Relaxed structures: MgGeO3

In MgGeO3, every Ge atom was replaced by Ti, Zr or Sn. Each began in the structure of MgGeO3, and the atoms and the lattice relaxed within its symmetry.

MgSnO3 (P4mm), held on the lattice of MgGeO3, relaxed in PBE+D3(BJ) (VASP):
{"group": "P4mm", "cell": {"a": 3.493, "c": 4.672}, "sites": [["Mg", "1b", 0.5, 0.5, 0.7372], ["O", "1a", 0, 0, 0.5541], ["O", "2c", 0, 0.5, 0.9603], ["Sn", "1a", 0, 0, 0.1481]]}
